Ta3Co2Rh3 (Cmmm)

This crystal was modelled from Ta3Rh5 (Cmmm) by replacing 40% of the Rh by Co in an ordered pattern.

The geometry is from r2SCAN (500 eV cutoff) under symmetry constraints. Values from the hybrid HSE06 and PBEsol follow a separate relaxation.

Computing times, on virtual CPUs of a shared AMD EPYC server
Method | k-points | One run
r2SCAN | 7×7×9 | 64 s on 1 CPU
PBEsol | 7×7×9 | 40 s on 1 CPU
r2SCAN+rVV10 | 7×7×9 | 43 s on 1 CPU
HSE06 | 6×6×7 | 39 s on 6 CPUs
One run is the wall time to compute the 8-atom cell from scratch, at fixed geometry with those k-points, plus any analysis of its bands, orbitals and charges, which differs between methods.

The properties listed below are for a state with no moment on Co. HSE06 tends to make a metal's bands too wide and its moments too large, so a GGA is often nearer to measurement. The density of states is a broadened average over interpolated bands, and can be 20% or more from the value at the Fermi level itself.

{"space_group": "Cmmm (No. 65)", "abc_angstrom": [7.377, 7.969, 3.909], "angles": [90, 90, 90], "sites": [["Rh", "2b", 0, 0.5, 0], ["Co", "4e", 0.25, 0.25, 0], ["Rh", "4h", 0.2313, 0, 0.5], ["Ta", "2a", 0, 0, 0], ["Ta", "4j", 0, 0.28, 0.5]]}

Property | Method and value
Formation energy (eV/atom) | r2SCAN gives −0.303, HSE06 gives −0.296, PBEsol gives −0.353
Volume per atom (Å³) | r2SCAN gives 14.36, HSE06 gives 14.32, PBEsol gives 14.15
Bulk modulus (GPa) | PBEsol gives 255
Density of states within 0.4 eV of E_F (states/eV per atom) | r2SCAN gives 0.79, HSE06 gives 0.45, PBEsol gives 0.85
Shear modulus (GPa) | PBEsol gives 92
Debye temperature from elasticity (K) | PBEsol gives 351

It has no band gap in r2SCAN, and the states at the Fermi level are mainly Ta d, Co d and Rh d. It has none in HSE06 either. The machine-learned potential SevenNet-0 disagrees on the shear modulus, giving 34 GPa.

At 0 K, r2SCAN finds no imaginary vibration at the zone centre, though the machine-learned potential SevenNet-0 finds it unstable, with imaginary vibration in a supercell of 64 atoms (down to 32i cm⁻¹). Its r2SCAN energy of mixing from Ta3Rh5 and Ta3Co5 in the Cmmm structure is +46 meV/atom.